Hexagonal CaRh3InGe from first principles

This crystal was modelled from CaRh3GaGe (P-6m2) by replacing Ga by In.

Method
r2SCAN: meta-GGA DFT, gave the structure
HSE06: hybrid DFT, relaxed for itself

Computing times, on virtual CPUs of a shared AMD EPYC server
Method | k-points | One run
r2SCAN | 8×8×11 | 68 s on 1 CPU
r2SCAN (second run) | 8×8×11 | 39 s on 1 CPU
HSE06 | 7×7×9 | 46 s on 6 CPUs
HISS+SOC | 7×7×9 | 3.3 min on 16 CPUs
One run is the wall time to compute the 6-atom cell from scratch, at fixed geometry with those k-points, plus any analysis of its bands, orbitals and charges, which differs between methods.

The plasma energy is the unscreened one, from the bands' slopes on the Fermi surface, which was sampled on a fine grid of its own, and not on the k-mesh. It is not the plasmon's energy, which is shifted by transitions between bands. Among metals that have been measured, Drude fits to optical data mostly come within 10% of such values for simple and noble metals. They are up to about 40% lower for transition metals and their compounds, and lower still for strongly correlated ones. The mean over directions is a root mean square, and can be far from the value in any one direction: here the values in the basal plane and along c differ by a factor of up to 2.9. The product ρλ of resistivity and mean free path follows from the Fermi surface alone, which was sampled on a fine grid of its own, and not on the k-mesh. It assumes one mean free path λ for all electrons, and gives neither ρ nor λ by itself. The smaller it is, the less resistivity a thin film's or wire's surfaces add. As a guide to real films it is rough: among metals that have been measured, fits to resistivity against thickness match it for some, and are larger for most, at times tenfold. The mean over directions is a harmonic one, and can be far from the value in any one direction: here the values in the basal plane and along c differ by a factor of up to 5.7. HSE06 tends to make a metal's bands too wide and its moments too large, so a GGA is often nearer to measurement.

Structure
Hexagonal, P-6m2 (No. 187), with a = 5.781 Å, c = 3.845 Å
Ca 1a (0, 0, 0)
In 1c (1/3, 2/3, 0)
Ge 1e (2/3, 1/3, 0)
Rh 3k (0.5087, 0.0173, 1/2)

Stability
At 0 K, PBEsol in a DFT program finds it unstable, with imaginary vibration at the zone centre (down to 28i cm⁻¹).

Properties
Property | Method and value
Formation energy (eV/atom) | r2SCAN gives −0.559, HSE06 gives −0.668
Volume per atom (Å³) | r2SCAN gives 18.55, HSE06 gives 18.50
Drude plasma energy (mean over directions), in eV | r2SCAN gives 5.28
Resistivity times mean free path, ρλ (mean over directions), in 10⁻¹⁶ Ω m² | r2SCAN gives 12.3

It has no band gap in r2SCAN, and the states at the Fermi level are mainly Rh d. It has none in HSE06 or HISS+SOC either.